Tetragonal CrMnSe2 from first principles

CrMnSe2 was built from CrMnTe2 (P4/mmm; itself made from CrTe by substitution) by replacing Te by Se.

How was it computed?
We optimised the atoms and lattice with plane-wave PBE in Quantum ESPRESSO, keeping the symmetry. For comparison we relaxed it with the machine-learned potential SevenNet-l3i5, r2SCAN (VASP) and LDA (GPAW).

Computing times, on virtual CPUs of a shared server
Method | k-points | One run
PBE (Quantum ESPRESSO) | 9×9×7 | 3.4 min on 8 CPUs
LDA (GPAW) | 9×9×7 | not given
r2SCAN (VASP) | 9×9×7 | not given
HSE06 (VASP) | 5×5×4 | not given
SevenNet-l3i5 | n/a | 1.1 s on 1 CPU
One run is the wall time to compute the 4-atom cell from scratch, at fixed geometry with those k-points, plus any analysis of its bands, orbitals and charges, which differs between methods.

The density of states is a broadened average over interpolated bands, and can be 20% or more from the value at the Fermi level itself. The formation energy's elemental references include antiferromagnetic fcc Mn. The Fermi velocity is from interpolated bands, which at times puts it 10 to 20% too low. The spins were started parallel, and another order may lie lower.

Where are the atoms?
The crystal is tetragonal (P4/mmm). Its primitive cell in POSCAR format:
CrMnSe2
1.0
3.786 0 0
0 3.786 0
0 0 5.3809
Cr Mn Se
1 1 2
Direct
0.5 0.5 0.5
0 0 0
0 0 0.5
0.5 0.5 0

What does the calculation predict?
Formation energy (eV/atom): PBE gives −0.318, SevenNet-l3i5 gives −0.311
Spin moment per atom (μB): PBE gives 2.15, r2SCAN gives 2.25, LDA gives 1.90
Volume per atom (Å³): PBE gives 19.28, SevenNet-l3i5 gives 19.07, r2SCAN gives 19.73, LDA gives 16.83
Bulk modulus (GPa): SevenNet-l3i5 gives 42
Density of states at E_F (states/eV per atom): PBE gives 0.47, r2SCAN gives 0.26, LDA gives 0.71
Mean Fermi velocity (10⁵ m/s): PBE gives 5.5, r2SCAN gives 5.9, LDA gives 5.1

It has no band gap in PBE, and the states at the Fermi level are mainly Cr d and Mn d.

What is known of its stability?
At 0 K, SevenNet-l3i5 finds no imaginary vibration in a supercell of 32 atoms.